Relaxed structures: Bi2O2ClBr

Sheets with different numbers of (001) layers were taken from layered Bi2O2ClBr, stacked as in the bulk. Indices refer to the conventional cell of the ordered crystal (P21/m). On the tetragonal axes of the simpler crystal in which Cl and Br aren't told apart, (001) is of the type {001}. Each sheet stands free in vacuum, and its atoms and in-plane lattice relaxed.

Bi2O2ClBr (P21/m), relaxed in PBE+D3(BJ) (VASP):
{"group": "P2_1/m", "cell": {"a": 7.842, "b": 3.921, "c": 8.652, "beta": 116.59}, "sites": [["Bi", "2e", 0.0417, 0.75, 0.8351], ["Bi", "2e", 0.4534, 0.25, 0.163], ["Br", "2e", 0.2018, 0.25, 0.6403], ["Cl", "2e", 0.2972, 0.75, 0.3387], ["O", "2e", 0.1226, 0.25, 0.9971], ["O", "2e", 0.3727, 0.75, 0.9971]]}

A sheet of Bi2O2ClBr (P21/m), 1 layer, relaxed in PBE+D3(BJ) (VASP):
12
Lattice="7.7746 0 0 0 3.8914 0 0 0 18.5657" pbc="T T F"
Br 4.855 0.973 6.388
Cl 0.977 0.973 6.609
Bi 2.906 2.919 8.008
Bi 6.813 2.919 7.997
O 2.917 0.973 9.296
O 6.801 0.973 9.269
O 0.973 2.919 9.297
O 4.858 2.919 9.27
Bi 0.962 0.973 10.569
Bi 4.869 0.973 10.558
Cl 6.798 2.919 11.956
Br 2.92 2.919 12.178

A sheet of Bi2O2ClBr (P21/m), 2 layers, relaxed in PBE+D3(BJ) (VASP):
24
Lattice="7.8052 0 0 0 3.905 0 0 0 26.3033" pbc="T T F"
Br 4.875 0.976 6.362
Cl 0.981 0.976 6.582
Bi 2.919 2.929 7.977
Bi 6.841 2.929 7.958
O 6.835 0.976 9.227
O 4.881 2.929 9.221
O 2.924 0.976 9.258
O 0.975 2.929 9.264
Bi 0.962 0.976 10.523
Bi 4.896 0.976 10.514
Cl 6.793 2.929 11.882
Br 2.961 2.929 12.049
Br 0.893 0.976 14.254
Cl 4.866 0.976 14.422
Bi 2.892 2.929 15.781
Bi 6.763 2.929 15.789
O 2.88 0.976 17.039
O 0.93 2.929 17.045
O 6.778 0.976 17.083
O 4.825 2.929 17.077
Bi 0.935 0.976 18.326
Bi 4.819 0.976 18.345
Cl 2.873 2.929 19.721
Br 6.785 2.929 19.941
